Relaxed structures: Be2CuZnAl2

In Be2CuZnAl2, every Cu atom was replaced by Li, Ni or Pd. Each began in the structure of Be2CuZnAl2, and the atoms and the lattice relaxed within its symmetry.

Be2LiZnAl2 (Pm), held on the lattice of Be2CuZnAl2, relaxed in PBE (VASP):
{"group": "Pm", "cell": {"a": 5.701, "b": 4.915, "c": 6.45, "beta": 114.81}, "sites": [["Al", "1a", 0.1021, 0, 0.4495], ["Al", "1a", 0.2878, 0, 0.8749], ["Al", "1a", 0.7162, 0, 0.7602], ["Al", "1b", 0.0215, 0.5, 0.6923], ["Be", "1a", 0.7159, 0, 0.1292], ["Be", "1b", 0.4272, 0.5, 0.0344], ["Be", "1b", 0.6641, 0.5, 0.8461], ["Be", "1b", 0.837, 0.5, 0.2688], ["Li", "2c", 0.0693, 0.2604, 0.0906], ["Zn", "2c", 0.5448, 0.25, 0.3817]]}
